Relaxed structures: MoIr2

Films of MoIr2 were cut with (001) or (010) faces. Each has the bulk's composition, and bare surfaces. Indices refer to the conventional cell of the ordered crystal (Cmcm). On the hexagonal axes of the simpler crystal in which Mo and Ir aren't told apart, (001) is of the type {0001} and (010) is of the type {10-10}. The in-plane lattice was held at the bulk's, and all atoms relaxed.

MoIr2 (Cmcm), relaxed in r2SCAN:
{"group": "Cmcm", "cell": {"a": 2.76, "b": 14.379, "c": 4.387}, "sites": [["Ir", "4c", 0, 0.2236, 0.25], ["Ir", "4c", 0, 0.444, 0.75], ["Mo", "4c", 0, 0.1113, 0.75]]}

MoIr2 (Cmcm), relaxed in PBEsol:
{"group": "Cmcm", "cell": {"a": 2.747, "b": 14.318, "c": 4.369}, "sites": [["Ir", "4c", 0, 0.2234, 0.25], ["Ir", "4c", 0, 0.4441, 0.75], ["Mo", "4c", 0, 0.1112, 0.75]]}

The (001) surface of MoIr2 (Cmcm), 10.9 Å film, relaxed in r2SCAN:
15
Lattice="7.3206 0.001 0 -0.5206 2.7103 0 0 0 21.7431" pbc="T T F"
Ir 3.11 0.597 6.51
Ir 0.565 1.514 6.515
Mo 5.22 2.408 6.604
Mo 1.571 0.302 8.646
Ir 6.282 1.207 8.671
Ir 3.629 2.102 8.668
Ir 3.176 0.61 10.872
Ir 0.543 1.509 10.872
Mo 5.233 2.41 10.872
Mo 1.571 0.302 13.097
Ir 6.282 1.207 13.072
Ir 3.629 2.102 13.075
Mo 5.22 2.408 15.14
Ir 3.11 0.597 15.233
Ir 0.565 1.514 15.228

The (001) surface of MoIr2 (Cmcm), 10.9 Å film, relaxed in PBEsol:
15
Lattice="7.2897 0.0016 0 -0.5182 2.6977 0 0 0 21.7431" pbc="T T F"
Ir 3.099 0.595 6.53
Ir 0.561 1.506 6.537
Mo 5.201 2.398 6.61
Mo 1.564 0.3 8.66
Ir 6.253 1.201 8.679
Ir 3.621 2.094 8.679
Ir 3.156 0.606 10.872
Ir 0.534 1.501 10.872
Mo 5.21 2.399 10.872
Mo 1.564 0.3 13.083
Ir 6.253 1.201 13.064
Ir 3.621 2.094 13.065
Mo 5.201 2.398 15.134
Ir 3.099 0.595 15.213
Ir 0.561 1.506 15.206

The (010) surface of MoIr2 (Cmcm), 14.3 Å film, relaxed in r2SCAN:
12
Lattice="4.387 0 0 0 2.7599 0 0 0 25.7077" pbc="T T F"
Ir 3.29 1.38 6.522
Mo 1.097 0 7.294
Ir 3.29 0 8.867
Ir 1.097 1.38 9.64
Mo 3.29 1.38 11.254
Ir 1.097 0 12.047
Ir 3.29 0 13.661
Mo 1.097 1.38 14.454
Ir 3.29 1.38 16.068
Ir 1.097 0 16.841
Mo 3.29 0 18.414
Ir 1.097 1.38 19.186

The (010) surface of MoIr2 (Cmcm), 14.3 Å film, relaxed in PBEsol:
12
Lattice="4.3693 0 0 0 2.747 0 0 0 25.7077" pbc="T T F"
Ir 3.277 1.374 6.551
Mo 1.092 0 7.312
Ir 3.277 0 8.883
Ir 1.092 1.374 9.656
Mo 3.277 1.374 11.261
Ir 1.092 0 12.052
Ir 3.277 0 13.656
Mo 1.092 1.374 14.446
Ir 3.277 1.374 16.051
Ir 1.092 0 16.825
Mo 3.277 0 18.396
Ir 1.092 1.374 19.157
